Relaxed structures from a DFT study of O on N's site in Si2CN4 (Aea2)

They can include metastable forms and reference structures, such as a clean host or a free molecule. Learned potentials proposed many of the starting structures, and made any amorphous part.

A periodic cell (C12N47OSi24, charge -1), relaxed in r2SCAN:
84
Lattice="10.9346 0 0 5.4673 -6.963 -7.2743 5.4673 6.963 -7.2743" pbc="T T T"
C 16.389 0.003 -14.275
N 13.79 -1.246 -11.894
C 13.615 -0.054 -11.903
C 19.155 0.04 -11.891
N 13.435 1.139 -11.853
N 19.068 1.246 -11.906
N 19.242 -1.166 -11.816
Si 7.65 -4.274 -9.681
Si 13.119 -4.157 -9.701
Si 10.376 -2.823 -9.691
Si 15.85 -2.821 -9.728
Si 16.927 2.801 -9.71
Si 11.409 2.85 -9.669
Si 14.188 4.124 -9.716
Si 8.627 4.298 -9.625
N 16.168 -1.186 -9.526
C 16.331 0.004 -9.519
N 16.477 1.196 -9.457
N 10.707 -1.177 -9.411
C 10.866 0.022 -9.419
N 11.02 1.22 -9.364
N 17.073 -3.724 -8.973
N 8.879 -3.25 -8.958
N 14.335 -3.179 -8.964
N 7.525 3.061 -8.979
N 12.958 3.184 -8.955
N 15.697 3.766 -8.979
N 10.217 3.879 -8.954
N 11.616 -3.775 -8.948
N 5.66 5.807 -7.386
O 5.829 -5.869 -7.281
Si 6.021 -4.231 -7.344
Si 11.467 -4.138 -7.272
Si 8.705 -2.876 -7.292
Si 14.227 -2.824 -7.281
Si 7.653 2.771 -7.293
Si 13.187 2.871 -7.277
Si 10.389 4.156 -7.269
Si 15.97 4.255 -7.339
N 8.33 -1.245 -7.053
N 11.162 -5.778 -7.01
N 13.992 -1.153 -7.032
C 8.137 -0.054 -7.035
C 13.781 0.039 -7.045
N 7.934 1.132 -6.954
N 13.583 1.233 -7.011
N 10.692 5.784 -6.914
N 14.404 3.904 -6.56
N 7.492 -3.834 -6.519
N 12.963 -3.718 -6.521
N 15.696 -3.343 -6.518
N 10.222 -3.206 -6.53
N 6.157 3.202 -6.528
N 11.654 3.21 -6.534
N 8.896 3.701 -6.526
Si 4.919 -2.839 -4.859
Si 10.378 -2.847 -4.855
Si 5.965 2.815 -4.867
Si 11.488 2.802 -4.866
Si 8.717 4.087 -4.866
Si 14.195 4.173 -4.852
Si 7.628 -4.186 -4.843
Si 13.153 -4.087 -4.839
N 5.399 -1.214 -4.755
C 5.464 -0.009 -4.694
C 10.914 -0.023 -4.651
N 11.089 1.169 -4.66
N 10.72 -1.213 -4.599
N 5.547 1.193 -4.603
N 6.119 -3.807 -4.081
N 11.611 -3.801 -4.114
N 8.862 -3.222 -4.112
N 3.386 -3.065 -4.072
N 7.494 3.132 -4.107
N 13.005 3.134 -4.11
N 10.238 3.748 -4.122
N 4.783 3.825 -4.105
N 8.346 -1.205 -2.217
C 8.186 -0.011 -2.202
N 8.023 1.183 -2.134
N 2.379 1.106 -2.014
N 2.578 -1.214 -1.862
C 2.034 -0.066 -1.557
C 0.798 -0.12 -0.493

A periodic cell (C24N95OSi48, charge +1), relaxed in r2SCAN:
168
Lattice="0 -13.9259 0 0 0 -14.5487 10.9346 -6.963 -7.2743" pbc="T T T"
N 10.748 -8.085 -21.656
N 10.228 -17.129 -21.065
Si 7.667 -18.056 -19.402
Si 10.399 -16.737 -19.38
Si 8.728 -9.773 -19.387
N 10.787 -15.112 -19.175
C 8.21 -6.95 -19.172
N 8.075 -5.753 -19.16
N 8.368 -8.145 -19.141
N 8.884 -17.088 -18.651
N 7.515 -10.743 -18.651
N 10.249 -10.126 -18.651
Si 8.729 -16.74 -16.968
Si 7.671 -11.109 -16.973
Si 4.939 -9.78 -16.979
Si 10.405 -9.777 -16.968
Si 6 -4.148 -16.976
N 8.355 -15.119 -16.702
C 8.2 -13.924 -16.734
N 8.045 -12.73 -16.707
N 5.297 -8.157 -16.699
N 10.781 -8.154 -16.71
C 5.458 -6.963 -16.733
N 5.617 -5.769 -16.705
N 7.514 -17.715 -16.229
N 10.248 -17.095 -16.227
N 6.154 -10.748 -16.229
N 3.418 -10.144 -16.227
N 8.887 -10.136 -16.229
N 4.782 -3.177 -16.229
Si 7.67 -18.077 -14.553
Si 4.945 -16.741 -14.554
Si 6.002 -11.108 -14.553
Si 0.562 -10.958 -14.566
Si 3.285 -9.771 -14.555
Si 8.732 -9.78 -14.55
Si 2.213 -4.139 -14.556
Si 10.405 -16.74 -14.548
C 0.003 -13.893 -14.35
N 5.306 -15.117 -14.28
N 10.781 -15.119 -14.28
C 5.464 -13.922 -14.31
O 0.181 -12.7 -14.251
N 5.615 -12.727 -14.278
N 2.863 -8.16 -14.28
N 8.356 -8.16 -14.279
C 2.706 -6.964 -14.309
C 8.202 -6.965 -14.311
N 2.535 -5.771 -14.277
N 8.047 -5.771 -14.281
N 6.156 -17.711 -13.803
N 8.887 -17.104 -13.806
N 2.054 -10.756 -13.803
N 7.514 -10.753 -13.804
N 4.783 -10.134 -13.802
N 10.25 -10.136 -13.805
N 0.702 -3.727 -13.796
N 3.429 -3.183 -13.805
Si 8.728 -16.743 -12.134
Si 2.207 -11.102 -12.11
Si 7.669 -11.113 -12.129
Si 4.941 -9.778 -12.124
Si 10.405 -9.781 -12.13
Si 0.533 -4.128 -12.118
Si 6 -4.146 -12.127
Si 3.271 -2.826 -12.128
N 2.879 -15.125 -11.874
N 8.36 -15.122 -11.851
C 2.726 -13.931 -11.906
C 8.205 -13.927 -11.885
N 2.548 -12.738 -11.899
N 8.052 -12.732 -11.855
N 5.31 -8.156 -11.855
C 0.001 -6.952 -11.927
C 5.467 -6.962 -11.884
N 0.15 -5.757 -11.907
N 5.623 -5.767 -11.851
N 10.779 -8.158 -11.849
N 7.516 -17.717 -11.379
N 10.248 -17.098 -11.382
N 0.686 -10.748 -11.377
N 6.155 -10.748 -11.378
N 3.424 -10.143 -11.374
N 8.887 -10.139 -11.382
N 2.049 -3.788 -11.378
N 4.783 -3.172 -11.379
Si 7.667 -18.068 -9.705
Si 4.938 -16.742 -9.701
Si 10.387 -16.729 -9.718
Si 0.529 -11.104 -9.693
Si 5.999 -11.11 -9.703
Si 3.267 -9.777 -9.695
Si 8.725 -9.777 -9.714
Si 2.205 -4.144 -9.698
C 0.002 -13.922 -9.463
C 5.479 -13.927 -9.456
C 2.736 -6.961 -9.466
C 8.218 -6.956 -9.457
N 5.322 -15.122 -9.429
N 10.796 -15.121 -9.42
N 0.157 -12.727 -9.439
N 5.637 -12.733 -9.423
N 2.891 -8.155 -9.435
N 8.378 -8.151 -9.421
N 2.579 -5.766 -9.438
N 8.082 -5.759 -9.413
N 6.154 -17.716 -8.955
N 8.882 -17.087 -8.956
N 2.048 -10.75 -8.955
N 7.516 -10.742 -8.953
N 4.783 -10.14 -8.953
N 10.254 -10.129 -8.962
N 0.686 -3.79 -8.955
N 3.422 -3.172 -8.955
Si 8.712 -16.727 -7.285
Si 2.205 -11.108 -7.276
Si 7.666 -11.097 -7.28
Si 4.937 -9.78 -7.277
Si 10.385 -9.834 -7.296
Si 0.532 -4.146 -7.277
Si 5.993 -4.147 -7.279
Si 3.265 -2.813 -7.279
N 2.889 -15.118 -7.006
N 8.394 -15.1 -6.999
C 2.734 -13.924 -7.037
C 8.232 -13.905 -7.03
N 2.579 -12.729 -7.007
N 8.081 -12.709 -6.999
N 5.318 -8.16 -7.004
C 0.001 -6.962 -7.037
C 5.473 -6.965 -7.033
N 0.156 -5.767 -7.006
N 5.636 -5.771 -7
N 7.508 -17.694 -6.531
N 0.688 -10.751 -6.528
N 6.158 -10.749 -6.529
N 3.422 -10.137 -6.527
N 8.887 -10.105 -6.53
N 2.049 -3.786 -6.532
N 4.78 -3.178 -6.53
Si 4.938 -16.743 -4.855
Si 0.53 -11.111 -4.855
Si 6 -11.111 -4.853
Si 3.267 -9.778 -4.853
Si 2.206 -4.147 -4.859
N 5.314 -15.121 -4.581
C 5.47 -13.927 -4.612
N 0.155 -12.731 -4.572
N 5.626 -12.732 -4.582
N 2.882 -8.16 -4.576
C 2.729 -6.965 -4.61
N 2.575 -5.77 -4.579
C 0 -0.001 -4.609
N 6.154 -17.717 -4.105
N 2.049 -10.755 -4.102
N 4.782 -10.144 -4.104
N 0.689 -3.79 -4.107
N 3.422 -3.175 -4.107
Si 2.21 -11.114 -2.434
Si 0.542 -4.148 -2.439
Si 3.272 -2.822 -2.434
N 2.879 -15.124 -2.153
C 2.715 -13.932 -2.174
C 0.006 -6.96 -2.181
N 2.524 -12.74 -2.113
N 0.152 -5.765 -2.147
N 0.672 -10.758 -1.684
N 2.051 -3.787 -1.681

A periodic cell (C24N95OSi48, charge -1), relaxed in r2SCAN:
168
Lattice="0 -13.9259 0 0 0 -14.5487 10.9346 -6.963 -7.2743" pbc="T T T"
N 10.254 -17.272 -21.074
Si 7.646 -18.014 -19.387
Si 10.428 -16.795 -19.424
Si 8.789 -9.714 -19.423
N 10.835 -15.157 -19.263
C 8.229 -6.905 -19.159
N 8.434 -8.092 -19.103
N 8.019 -5.718 -19.145
N 7.556 -10.682 -18.673
N 8.901 -17.079 -18.649
N 10.279 -10.125 -18.65
Si 8.74 -16.718 -16.971
Si 7.696 -11.061 -16.998
Si 4.93 -9.755 -16.969
Si 10.433 -9.78 -16.972
Si 5.947 -4.074 -16.961
C 8.227 -13.889 -16.76
N 8.061 -12.695 -16.752
N 8.402 -15.082 -16.71
N 10.831 -8.159 -16.699
N 5.246 -8.107 -16.69
C 5.416 -6.91 -16.722
N 5.584 -5.714 -16.695
N 7.494 -17.665 -16.232
N 10.252 -17.103 -16.218
N 6.188 -10.694 -16.238
N 3.44 -10.202 -16.226
N 8.915 -10.118 -16.226
N 4.745 -3.08 -16.22
C 0.825 -14.04 -15.016
Si 7.66 -18.051 -14.564
Si 0.59 -11.191 -14.614
Si 6.02 -11.096 -14.571
Si 3.274 -9.822 -14.56
Si 2.207 -4.184 -14.559
N 0.218 -1.144 -14.625
Si 4.915 -16.714 -14.54
Si 10.411 -16.746 -14.539
O 0.389 -12.825 -14.521
Si 8.752 -9.768 -14.55
N 10.769 -15.117 -14.275
C 5.459 -13.912 -14.298
N 5.665 -12.725 -14.329
N 2.891 -8.196 -14.301
N 8.37 -8.143 -14.284
C 2.715 -7.004 -14.296
C 8.199 -6.95 -14.329
N 8.026 -5.758 -14.318
N 5.271 -15.098 -14.189
N 2.533 -5.814 -14.221
N 6.154 -17.689 -13.806
N 8.895 -17.116 -13.797
N 2.059 -10.779 -13.788
N 7.53 -10.737 -13.807
N 4.795 -10.153 -13.798
N 10.264 -10.132 -13.802
N 0.705 -3.772 -13.797
N 3.426 -3.225 -13.788
Si 8.738 -16.758 -12.121
Si 2.216 -11.134 -12.117
Si 7.682 -11.11 -12.134
Si 4.949 -9.794 -12.125
Si 10.42 -9.789 -12.121
Si 0.533 -4.161 -12.136
Si 6 -4.141 -12.133
Si 3.258 -2.855 -12.124
C 0.019 -6.992 -11.959
N 2.871 -15.155 -11.862
N 8.358 -15.131 -11.862
C 2.721 -13.96 -11.886
C 8.2 -13.936 -11.898
N 8.039 -12.742 -11.878
N 5.303 -8.161 -11.858
C 5.468 -6.968 -11.901
N 0.137 -5.792 -11.877
N 5.633 -5.774 -11.884
N 2.572 -12.763 -11.843
N 10.777 -8.164 -11.845
N 7.513 -17.72 -11.369
N 10.254 -17.113 -11.377
N 0.703 -10.771 -11.36
N 6.174 -10.748 -11.368
N 3.438 -10.166 -11.37
N 8.899 -10.149 -11.388
N 2.049 -3.825 -11.366
N 4.779 -3.19 -11.368
Si 7.661 -18.067 -9.686
Si 4.93 -16.74 -9.698
Si 10.399 -16.737 -9.702
Si 0.545 -11.105 -9.681
Si 6.03 -11.101 -9.686
Si 3.287 -9.791 -9.697
Si 8.761 -9.78 -9.713
Si 2.211 -4.157 -9.689
N 10.715 -15.108 -9.46
C 5.478 -13.919 -9.461
C 10.874 -13.917 -9.487
N 8.366 -8.152 -9.472
C 2.755 -6.97 -9.455
C 8.201 -6.959 -9.467
N 5.301 -15.111 -9.444
C 0.036 -13.926 -9.441
N 0.177 -12.729 -9.393
N 5.653 -12.727 -9.42
N 2.914 -8.164 -9.447
N 2.596 -5.776 -9.402
N 8.026 -5.766 -9.407
N 10.267 -10.137 -8.982
N 6.147 -17.695 -8.937
N 8.879 -17.098 -8.948
N 2.062 -10.739 -8.938
N 7.546 -10.738 -8.949
N 4.803 -10.136 -8.943
N 0.7 -3.795 -8.938
N 3.42 -3.174 -8.943
Si 8.769 -16.748 -7.268
Si 2.225 -11.087 -7.259
Si 7.758 -11.049 -7.267
Si 4.965 -9.759 -7.268
Si 10.538 -9.667 -7.341
Si 0.55 -4.144 -7.257
Si 5.987 -4.097 -7.253
Si 3.258 -2.803 -7.268
N 2.863 -15.106 -7.027
N 8.53 -15.079 -7.002
C 2.73 -13.909 -7.039
C 8.333 -13.884 -7.021
N 2.594 -12.713 -7.001
N 8.147 -12.688 -6.985
N 5.309 -8.119 -7.027
C 0.003 -6.961 -7.023
C 5.473 -6.925 -7.03
N 0.167 -5.767 -6.987
N 5.635 -5.73 -6.978
N 8.973 -10.011 -6.565
N 7.495 -17.638 -6.512
N 0.709 -10.731 -6.511
N 6.22 -10.695 -6.532
N 3.452 -10.129 -6.51
N 2.06 -3.777 -6.506
N 4.764 -3.139 -6.499
Si 6.035 -11.047 -4.857
Si 4.899 -16.673 -4.816
Si 0.557 -11.115 -4.834
Si 3.266 -9.781 -4.822
Si 2.236 -4.11 -4.814
N 5.326 -15.055 -4.6
C 5.485 -13.861 -4.614
N 0.144 -12.737 -4.611
N 5.669 -12.67 -4.59
N 2.856 -8.151 -4.577
C 2.755 -6.945 -4.601
N 2.655 -5.741 -4.575
C 0.004 -0.007 -4.614
N 6.131 -17.652 -4.089
N 2.078 -10.801 -4.084
N 4.809 -10.086 -4.106
N 0.695 -3.802 -4.107
N 3.382 -3.062 -4.057
Si 2.205 -11.235 -2.385
Si 0.544 -4.163 -2.429
Si 3.156 -2.663 -2.341
N 0.076 -5.76 -2.182
N 2.409 -12.81 -1.975
N 2.586 -15.134 -1.86
N 0.692 -10.688 -1.69
N 2.071 -3.903 -1.694
C 2.057 -13.987 -1.54

A periodic cell (C24N95OSi48, atomic moments summing to 0.6 μB), relaxed in r2SCAN:
168
Lattice="0 -13.9259 0 0 0 -14.5487 10.9346 -6.963 -7.2743" pbc="T T T"
N 10.735 -8.042 -21.499
N 10.245 -17.148 -21.077
Si 7.673 -18.059 -19.401
Si 10.407 -16.744 -19.406
Si 8.73 -9.76 -19.398
N 10.783 -15.112 -19.193
C 8.203 -6.952 -19.152
N 8.337 -8.148 -19.092
N 8.06 -5.755 -19.143
N 8.89 -17.088 -18.653
N 7.517 -10.746 -18.656
N 10.24 -10.134 -18.647
Si 8.734 -16.736 -16.975
Si 7.667 -11.1 -16.978
Si 4.93 -9.778 -16.975
Si 10.4 -9.777 -16.973
Si 6.002 -4.142 -16.977
N 8.357 -15.113 -16.705
C 8.2 -13.919 -16.738
N 8.042 -12.724 -16.71
N 5.303 -8.154 -16.704
N 10.778 -8.154 -16.704
C 5.466 -6.961 -16.737
N 5.628 -5.766 -16.709
N 7.517 -17.708 -16.228
N 10.25 -17.096 -16.228
N 6.149 -10.747 -16.228
N 3.409 -10.131 -16.226
N 8.884 -10.134 -16.225
N 4.782 -3.177 -16.228
Si 7.675 -18.067 -14.551
Si 4.939 -16.745 -14.551
Si 10.407 -16.743 -14.551
Si 0.533 -11.134 -14.551
Si 5.992 -11.105 -14.552
Si 3.254 -9.779 -14.548
Si 8.729 -9.78 -14.548
Si 2.192 -4.134 -14.549
N 5.308 -15.119 -14.285
N 10.781 -15.12 -14.282
C 5.463 -13.924 -14.314
N 5.617 -12.729 -14.281
N 2.85 -8.161 -14.267
N 8.357 -8.155 -14.28
C 2.689 -6.964 -14.297
C 8.202 -6.961 -14.313
N 2.523 -5.77 -14.266
N 8.048 -5.766 -14.285
O 0.187 -12.731 -14.174
N 6.16 -17.711 -13.802
N 8.893 -17.101 -13.8
N 2.043 -10.774 -13.804
N 7.507 -10.747 -13.802
N 4.773 -10.135 -13.803
N 10.245 -10.142 -13.802
N 0.688 -3.717 -13.806
N 3.428 -3.187 -13.801
Si 8.735 -16.745 -12.124
Si 2.204 -11.115 -12.119
Si 7.669 -11.107 -12.127
Si 4.936 -9.781 -12.126
Si 10.404 -9.785 -12.125
Si 0.524 -4.12 -12.139
Si 6.002 -4.144 -12.126
Si 3.265 -2.822 -12.127
N 2.897 -15.123 -11.861
N 8.359 -15.121 -11.857
C 2.733 -13.93 -11.884
C 8.2 -13.927 -11.891
N 8.042 -12.732 -11.863
N 5.311 -8.157 -11.861
N 10.78 -8.161 -11.859
C 0 -6.952 -11.947
C 5.469 -6.963 -11.89
N 0.152 -5.756 -11.923
N 5.628 -5.768 -11.858
N 2.576 -12.735 -11.844
N 7.516 -17.712 -11.375
N 10.252 -17.103 -11.375
N 6.154 -10.751 -11.377
N 0.69 -10.74 -11.374
N 3.42 -10.138 -11.38
N 8.888 -10.142 -11.377
N 2.042 -3.786 -11.38
N 4.78 -3.18 -11.377
Si 7.672 -18.067 -9.698
Si 10.407 -16.75 -9.699
Si 4.934 -16.746 -9.702
Si 0.532 -11.104 -9.699
Si 6.003 -11.109 -9.699
Si 3.268 -9.781 -9.702
Si 8.732 -9.774 -9.704
Si 2.199 -4.143 -9.704
C -0.001 -13.922 -9.463
C 5.468 -13.927 -9.462
N 8.328 -8.154 -9.451
C 2.734 -6.962 -9.469
C 8.198 -6.957 -9.464
N 5.31 -15.122 -9.434
N 10.814 -15.133 -9.417
N 0.156 -12.727 -9.433
N 5.627 -12.733 -9.429
N 2.892 -8.157 -9.438
N 2.575 -5.768 -9.44
N 8.063 -5.759 -9.416
N 6.154 -17.713 -8.953
N 8.887 -17.09 -8.953
N 7.521 -10.752 -8.953
N 2.049 -10.747 -8.952
N 4.784 -10.138 -8.953
N 10.252 -10.113 -8.954
N 0.684 -3.786 -8.954
N 3.418 -3.177 -8.953
Si 8.735 -16.738 -7.277
Si 2.206 -11.107 -7.276
Si 7.688 -11.09 -7.274
Si 4.943 -9.781 -7.277
Si 10.409 -9.693 -7.282
Si 0.529 -4.144 -7.278
Si 5.997 -4.141 -7.276
Si 3.261 -2.819 -7.277
N 2.887 -15.121 -7.01
N 8.41 -15.103 -6.999
C 2.733 -13.926 -7.041
C 8.247 -13.908 -7.027
N 2.579 -12.731 -7.01
N 8.088 -12.712 -6.995
N 5.316 -8.156 -7.007
C 0.002 -6.962 -7.038
C 5.475 -6.961 -7.036
N 0.157 -5.768 -7.008
N 5.633 -5.766 -7.004
N 7.509 -17.692 -6.527
N 0.691 -10.748 -6.527
N 6.163 -10.749 -6.529
N 3.427 -10.142 -6.528
N 8.892 -10.092 -6.533
N 2.043 -3.785 -6.527
N 4.776 -3.176 -6.528
Si 4.934 -16.743 -4.852
Si 0.532 -11.111 -4.853
Si 6.002 -11.105 -4.853
Si 3.265 -9.783 -4.853
Si 2.201 -4.146 -4.851
N 5.309 -15.119 -4.585
C 5.468 -13.924 -4.617
N 0.16 -12.734 -4.583
N 5.627 -12.73 -4.588
N 2.889 -8.159 -4.586
C 2.735 -6.964 -4.617
N 2.581 -5.769 -4.588
C 0.002 -0.003 -4.612
N 6.156 -17.709 -4.104
N 2.045 -10.749 -4.099
N 4.779 -10.141 -4.102
N 0.684 -3.795 -4.101
N 3.42 -3.178 -4.102
Si 2.207 -11.121 -2.428
Si 0.525 -4.143 -2.421
Si 3.264 -2.826 -2.426
N 2.882 -15.13 -2.15
C 2.744 -13.934 -2.187
N 2.612 -12.735 -2.16
C 0.013 -6.97 -2.175
N 0.15 -5.772 -2.147
N 0.674 -10.797 -1.678
N 2.048 -3.798 -1.681
C 0.027 -13.91 -0.219

A periodic cell (C12N47OSi24, atomic moments summing to 0.6 μB), relaxed in r2SCAN:
84
Lattice="10.9346 0 0 5.4673 -6.963 -7.2743 5.4673 6.963 -7.2743" pbc="T T T"
C 16.393 -0.001 -14.32
C 10.998 0.053 -13.931
N 13.782 -1.221 -11.903
C 13.655 -0.024 -11.901
C 19.138 0.017 -11.902
N 18.983 1.213 -11.908
N 19.288 -1.178 -11.833
N 13.534 1.176 -11.836
Si 7.667 -4.14 -9.732
Si 13.136 -4.145 -9.713
Si 10.399 -2.82 -9.714
Si 15.866 -2.796 -9.731
Si 11.468 2.812 -9.705
Si 16.915 2.847 -9.708
Si 8.729 4.147 -9.713
Si 14.191 4.157 -9.715
N 16.247 -1.169 -9.483
C 10.931 -0.002 -9.461
C 16.374 0.03 -9.489
N 10.772 -1.197 -9.439
N 11.088 1.193 -9.414
N 16.497 1.229 -9.436
N 11.616 -3.793 -8.971
N 17.089 -3.762 -8.983
N 8.881 -3.179 -8.97
N 14.349 -3.151 -8.976
N 7.513 3.165 -8.974
N 12.989 3.165 -8.965
N 10.251 3.797 -8.972
N 15.718 3.848 -8.962
O 5.607 -5.803 -7.39
Si 5.992 -4.176 -7.329
Si 11.455 -4.142 -7.294
Si 8.703 -2.848 -7.291
Si 14.202 -2.821 -7.292
Si 7.654 2.805 -7.296
Si 13.154 2.829 -7.285
Si 10.401 4.139 -7.293
Si 15.874 4.229 -7.277
C 8.126 -0.037 -7.052
N 11.113 -5.773 -7.019
N 8.277 -1.235 -7.002
N 13.934 -1.177 -7.003
C 13.728 0.012 -7.036
N 7.963 1.159 -7.042
N 13.532 1.202 -7.007
N 10.735 5.772 -7.011
N 16.186 5.871 -7.016
N 11.627 3.177 -6.551
N 7.5 -3.869 -6.549
N 12.961 -3.755 -6.542
N 15.703 -3.265 -6.538
N 10.224 -3.184 -6.546
N 6.151 3.218 -6.547
N 8.892 3.748 -6.547
N 14.353 3.832 -6.545
Si 7.675 -4.173 -4.855
Si 13.133 -4.123 -4.868
Si 4.946 -2.846 -4.872
Si 10.393 -2.817 -4.873
Si 5.981 2.82 -4.877
Si 11.459 2.824 -4.875
Si 8.715 4.12 -4.877
Si 14.191 4.165 -4.865
N 5.355 -1.217 -4.676
C 5.474 -0.016 -4.691
N 5.594 1.185 -4.657
N 10.756 -1.187 -4.632
C 10.919 0.007 -4.645
N 11.08 1.202 -4.603
N 6.154 -3.819 -4.114
N 11.616 -3.776 -4.115
N 3.423 -3.159 -4.118
N 8.88 -3.174 -4.12
N 7.503 3.147 -4.12
N 12.974 3.182 -4.129
N 4.771 3.791 -4.116
N 10.239 3.797 -4.129
N 2.883 -1.194 -2.163
N 8.296 -1.193 -2.2
C 2.723 0.001 -2.213
C 8.185 0.007 -2.201
N 2.567 1.196 -2.203
N 8.061 1.205 -2.143

A periodic cell (C12N47OSi24, charge +1), relaxed in HSE06:
84
Lattice="10.9346 0 0 5.4673 -6.963 -7.2743 5.4673 6.963 -7.2743" pbc="T T T"
C 10.935 0.022 -14.347
C 16.404 -0.004 -14.308
N 13.814 -1.2 -11.873
N 19.298 -1.181 -11.864
C 13.661 -0.013 -11.902
C 19.142 0.007 -11.895
N 13.486 1.174 -11.896
N 19.004 1.198 -11.887
Si 7.68 -4.16 -9.701
Si 13.139 -4.148 -9.695
Si 10.407 -2.816 -9.693
Si 15.86 -2.806 -9.712
Si 11.464 2.811 -9.691
Si 16.937 2.806 -9.706
Si 8.731 4.138 -9.691
Si 14.192 4.149 -9.702
C 10.936 -0.003 -9.45
C 16.407 -0.004 -9.463
N 10.773 -1.191 -9.424
N 16.274 -1.196 -9.433
N 11.098 1.184 -9.428
N 16.54 1.187 -9.437
N 17.079 -3.798 -8.953
N 15.718 3.789 -8.953
N 11.623 -3.791 -8.95
N 8.889 -3.19 -8.947
N 14.355 -3.168 -8.947
N 7.511 3.166 -8.948
N 12.981 3.182 -8.948
N 10.247 3.783 -8.948
Si 11.463 -4.154 -7.275
Si 6.028 -4.012 -7.287
Si 8.747 -2.812 -7.276
Si 14.181 -2.804 -7.276
Si 7.679 2.811 -7.274
Si 13.138 2.82 -7.273
Si 10.41 4.145 -7.272
Si 15.855 4.087 -7.286
N 16.212 5.839 -7.103
O 5.647 -5.755 -6.983
N 11.095 -5.778 -7.002
N 8.327 -1.201 -7.006
N 13.866 -1.173 -6.999
C 8.17 -0.011 -7.032
C 13.699 0.015 -7.03
N 7.998 1.175 -7.005
N 13.545 1.204 -7.007
N 10.776 5.772 -7.01
N 7.52 -3.801 -6.523
N 12.975 -3.774 -6.526
N 10.247 -3.18 -6.524
N 15.696 -3.215 -6.512
N 6.171 3.23 -6.512
N 11.629 3.176 -6.523
N 8.897 3.77 -6.524
N 14.357 3.811 -6.521
Si 13.141 -4.138 -4.851
Si 11.464 2.807 -4.851
Si 8.732 4.133 -4.85
Si 7.676 -4.152 -4.832
Si 4.937 -2.815 -4.83
Si 10.41 -2.818 -4.849
Si 5.997 2.82 -4.838
Si 14.193 4.152 -4.833
N 5.328 -1.189 -4.627
N 10.777 -1.193 -4.588
C 5.467 0.002 -4.646
C 10.935 -0.005 -4.613
N 5.606 1.193 -4.623
N 11.092 1.184 -4.58
N 6.156 -3.792 -4.097
N 11.626 -3.789 -4.101
N 3.422 -3.171 -4.094
N 8.895 -3.186 -4.097
N 7.514 3.169 -4.097
N 12.979 3.172 -4.096
N 4.779 3.792 -4.098
N 10.247 3.779 -4.102
N 8.374 -1.185 -2.154
C 2.719 -0.012 -2.174
C 8.213 0.003 -2.186
N 2.88 -1.198 -2.15
N 2.534 1.174 -2.127
N 8.071 1.193 -2.15

A periodic cell (C12N47OSi24, net moment 1 μB), relaxed in HSE06:
84
Lattice="10.9346 0 0 5.4673 -6.963 -7.2743 5.4673 6.963 -7.2743" pbc="T T T"
C 16.413 -0.001 -14.301
N 13.847 -1.195 -11.864
C 13.674 -0.01 -11.879
C 19.144 0.01 -11.876
N 19.014 1.201 -11.891
N 19.266 -1.182 -11.804
N 13.507 1.177 -11.841
Si 7.685 -4.161 -9.692
Si 13.141 -4.144 -9.688
Si 10.403 -2.812 -9.68
Si 15.884 -2.83 -9.688
Si 11.477 2.817 -9.682
Si 16.929 2.816 -9.683
Si 8.737 4.138 -9.682
Si 14.205 4.152 -9.693
C 16.417 -0.011 -9.454
N 10.781 -1.187 -9.41
N 16.296 -1.207 -9.427
C 10.941 0.001 -9.445
N 11.1 1.189 -9.425
N 16.54 1.182 -9.43
N 11.625 -3.784 -8.939
N 17.085 -3.841 -8.942
N 8.884 -3.176 -8.932
N 14.363 -3.173 -8.939
N 7.517 3.164 -8.939
N 12.994 3.18 -8.935
N 10.255 3.782 -8.937
N 15.724 3.812 -8.941
Si 6.005 -4.177 -7.267
Si 11.468 -4.145 -7.263
Si 8.724 -2.822 -7.256
Si 14.208 -2.81 -7.264
Si 7.665 2.822 -7.258
Si 13.167 2.835 -7.257
Si 10.416 4.142 -7.262
Si 15.882 4.237 -7.269
N 11.119 -5.778 -6.996
N 8.343 -1.195 -6.983
N 13.891 -1.169 -7.009
C 8.163 -0.008 -7.014
C 13.719 0.019 -7.024
N 7.974 1.177 -6.993
N 13.553 1.207 -6.988
N 10.772 5.775 -7.007
O 5.657 -5.772 -6.887
N 5.269 5.891 -6.944
N 7.512 -3.817 -6.515
N 12.975 -3.755 -6.512
N 10.241 -3.188 -6.514
N 15.715 -3.23 -6.513
N 11.643 3.183 -6.515
N 6.166 3.257 -6.513
N 8.908 3.76 -6.51
N 14.368 3.835 -6.514
Si 7.678 -4.158 -4.831
Si 13.149 -4.137 -4.84
Si 4.947 -2.818 -4.842
Si 10.411 -2.824 -4.839
Si 5.995 2.841 -4.849
Si 11.478 2.809 -4.843
Si 8.74 4.135 -4.837
Si 14.199 4.167 -4.831
C 5.469 0.011 -4.656
N 5.319 -1.18 -4.635
N 10.79 -1.197 -4.588
C 10.947 -0.009 -4.615
N 5.618 1.202 -4.634
N 11.105 1.18 -4.594
N 6.168 -3.775 -4.083
N 11.631 -3.791 -4.088
N 3.432 -3.17 -4.086
N 8.898 -3.188 -4.091
N 7.512 3.18 -4.088
N 12.988 3.175 -4.089
N 4.776 3.792 -4.08
N 10.254 3.767 -4.087
N 8.33 -1.188 -2.181
C 2.751 -0.01 -2.177
C 8.198 0.003 -2.191
N 2.624 1.183 -2.162
N 8.059 1.194 -2.151
N 2.887 -1.2 -2.138
C 10.965 0.021 -0.196
